Relaxed structures: YAg5Al7

One point defect at a time was put into YAg5Al7: Al vacancy (next to 4 Ag and 6 Al); Ag vacancy (next to 4 Ag and 6 Al); Al-on-Ag antisite (next to 4 Ag and 6 Al). The perfect cell has 26 atoms. Its lattice was held, and the atoms relaxed.

YAg5Al7 (C2), relaxed in r2SCAN:
{"group": "C2", "cell": {"a": 10.698, "b": 8.995, "c": 5.504, "beta": 120.96}, "sites": [["Ag", "2b", 0, 0.2154, 0.5], ["Ag", "4c", 0.2409, 0.7571, 0.9906], ["Ag", "4c", 0.2419, 0.7564, 0.4941], ["Al", "2a", 0, 0.3529, 0], ["Al", "2a", 0, 0.6469, 0], ["Al", "2b", 0, 0.7802, 0.5], ["Al", "4c", 0.147, 0.4986, 0.6467], ["Al", "4c", 0.2137, 0.0081, 0.7135], ["Y", "2a", 0, 0.0009, 0]]}

YAg5Al7 (C2), relaxed in PBEsol:
{"group": "C2", "cell": {"a": 10.673, "b": 8.929, "c": 5.475, "beta": 120.86}, "sites": [["Ag", "2b", 0, 0.7798, 0.5], ["Ag", "4c", 0.2405, 0.2431, 0.4909], ["Ag", "4c", 0.2415, 0.2437, 0.9894], ["Al", "2a", 0, 0.3538, 0], ["Al", "2a", 0, 0.6495, 0], ["Al", "2b", 0, 0.2208, 0.5], ["Al", "4c", 0.1485, 0.5018, 0.6486], ["Al", "4c", 0.2076, 0.9912, 0.7078], ["Y", "2a", 0, 0.9994, 0]]}

A neutral Al vacancy (next to 4 Ag and 6 Al) in YAg5Al7 (C2), 26-atom cell, relaxed in r2SCAN:
25
Lattice="-2.7521 4.5868 4.4975 2.7521 -4.5868 4.4975 8.2562 4.5868 -4.4975" pbc="T T T"
Ag 6.876 2.378 -2.294
Al 2.734 1.948 -0.058
Al 8.274 2.013 -0.072
Al 5.45 3.238 0.027
Al 5.558 5.936 0.027
Al 2.773 4.548 1.341
Al 8.256 0 1.99
Ag 4.103 -2.155 2.174
Ag 6.871 -2.217 2.174
Ag 1.398 -2.114 2.191
Ag 4.106 2.114 2.191
Ag 1.401 2.155 2.174
Ag 6.884 2.209 2.203
Ag 9.641 2.217 2.174
Ag 0 4.587 2.586
Ag 5.504 4.587 2.56
Al 0.082 0.03 3.18
Al 5.422 -0.03 3.18
Al 0.018 2.639 4.439
Al 5.487 2.573 4.425
Al 2.793 -1.33 4.465
Al 2.711 1.33 4.465
Y 2.788 4.582 4.47
Y 8.22 4.591 4.47
Al -0.021 0.039 5.838

A neutral Al vacancy (next to 4 Ag and 6 Al) in YAg5Al7 (C2), 26-atom cell, relaxed in PBEsol:
25
Lattice="-2.7377 4.581 4.4646 2.7377 -4.581 4.4646 8.213 4.581 -4.4646" pbc="T T T"
Ag 6.839 2.376 -2.276
Al 8.233 1.979 -0.075
Al 2.72 1.813 -0.047
Al 5.421 3.221 0.034
Al 5.529 5.941 0.034
Al 2.757 4.536 1.349
Al 8.213 0 1.979
Ag 4.083 -2.155 2.166
Ag 6.833 -2.204 2.175
Ag 1.388 -2.11 2.172
Ag 4.087 2.11 2.172
Ag 1.392 2.155 2.166
Ag 6.849 2.205 2.188
Ag 9.593 2.204 2.175
Ag 0 4.581 2.478
Ag 5.475 4.581 2.527
Al 0.094 0.037 3.156
Al 5.381 -0.037 3.156
Al 2.78 -1.344 4.426
Al 2.695 1.344 4.426
Al 5.456 2.602 4.39
Al 0.018 2.768 4.418
Y 2.791 4.579 4.439
Y 8.16 4.583 4.439
Al -0.019 0.045 5.813

A neutral Ag vacancy (next to 4 Ag and 6 Al) in YAg5Al7 (C2), 26-atom cell, relaxed in r2SCAN:
25
Lattice="-2.7521 4.5868 4.4975 2.7521 -4.5868 4.4975 8.2562 4.5868 -4.4975" pbc="T T T"
Ag 6.867 2.37 -2.31
Al 2.737 1.828 -0.085
Al 8.275 2.023 -0.066
Y 10.989 0.017 -0.001
Al 5.441 3.235 0.007
Al 5.567 5.938 0.007
Al 2.79 4.544 1.289
Al 8.218 4.63 1.289
Al 2.752 0 1.982
Al 8.256 0 1.96
Ag 1.39 -2.206 2.205
Ag 4.114 2.206 2.205
Ag 6.894 2.217 2.188
Ag 1.374 2.356 2.222
Ag 1.371 6.775 2.204
Ag 5.504 4.587 2.582
Al 5.54 -0.071 3.144
Al -0.036 0.071 3.144
Al 5.486 2.564 4.432
Al 0.015 2.759 4.412
Al 2.813 -1.33 4.527
Al 2.691 1.33 4.527
Y 2.771 4.57 4.497
Ag 1.381 -2.188 6.702
Ag 1.378 2.231 6.719

A neutral Ag vacancy (next to 4 Ag and 6 Al) in YAg5Al7 (C2), 26-atom cell, relaxed in PBEsol:
25
Lattice="-2.7377 4.581 4.4646 2.7377 -4.581 4.4646 8.213 4.581 -4.4646" pbc="T T T"
Ag 6.827 2.367 -2.292
Al 8.162 4.661 -1.322
Al 2.722 1.526 -0.152
Al 8.243 1.994 -0.08
Y 10.881 0.017 0.009
Al 5.412 3.218 0.004
Al 5.538 5.944 0.004
Al 2.751 4.534 1.313
Al 8.213 0 1.943
Ag 1.382 -2.196 2.139
Al 2.738 0 2.08
Ag 4.094 2.196 2.139
Ag 6.861 2.215 2.172
Ag 1.379 2.319 2.199
Ag 5.475 4.581 2.525
Al 5.526 -0.08 3.142
Al 0.016 3.055 4.312
Al 5.446 2.587 4.384
Al 2.825 -1.344 4.526
Al 2.651 1.344 4.526
Y 2.807 4.565 4.474
Al -0.013 0.047 5.778
Ag 1.378 -2.204 6.66
Ag 4.097 2.204 6.66
Ag 1.358 2.263 6.664

A neutral Al-on-Ag antisite (next to 4 Ag and 6 Al) in YAg5Al7 (C2), 26-atom cell, relaxed in r2SCAN:
26
Lattice="-2.7521 4.5868 4.4975 2.7521 -4.5868 4.4975 8.2562 4.5868 -4.4975" pbc="T T T"
Ag 6.872 2.389 -2.289
Al 8.259 1.925 -0.06
Al 2.751 1.994 -0.038
Al 5.524 3.236 0.015
Al 5.484 5.937 0.015
Al 2.845 4.601 1.312
Al 8.163 4.572 1.312
Al 2.752 0 1.919
Al 8.256 0 1.969
Ag 1.38 -2.203 2.202
Ag 4.124 2.203 2.202
Ag 6.888 2.197 2.208
Ag 1.378 2.309 2.21
Al 0 4.587 2.514
Ag 5.504 4.587 2.548
Al 0.01 0.016 3.168
Al 5.494 -0.016 3.168
Al 5.501 2.662 4.438
Al 2.727 -1.347 4.469
Al 2.777 1.347 4.469
Al 0.001 2.593 4.46
Y -2.721 4.595 4.481
Y 2.721 4.579 4.481
Ag 1.374 -2.284 6.707
Ag 1.375 2.278 6.708
Ag 4.13 2.284 6.707

A neutral Al-on-Ag antisite (next to 4 Ag and 6 Al) in YAg5Al7 (C2), 26-atom cell, relaxed in PBEsol:
26
Lattice="-2.7377 4.581 4.4646 2.7377 -4.581 4.4646 8.213 4.581 -4.4646" pbc="T T T"
Ag 6.836 2.389 -2.272
Al 8.215 1.853 -0.067
Al 2.738 1.982 -0.036
Al 5.498 3.216 0.018
Al 5.452 5.946 0.018
Al 2.824 4.6 1.319
Al 8.127 4.562 1.319
Al 2.738 0 1.895
Al 8.213 0 1.977
Ag 1.374 -2.197 2.194
Ag 4.102 2.197 2.194
Ag 6.852 2.192 2.192
Ag 1.369 2.305 2.198
Al 0 4.581 2.503
Ag 5.475 4.581 2.473
Al 0.017 0.013 3.142
Al 5.458 -0.013 3.142
Al 2.711 -1.354 4.438
Al 2.764 1.354 4.438
Al -0.001 2.599 4.429
Al 5.473 2.728 4.398
Y -2.704 4.592 4.449
Y 2.704 4.57 4.449
Ag 1.366 -2.283 6.653
Ag 1.368 2.276 6.662
Ag 4.109 2.283 6.653
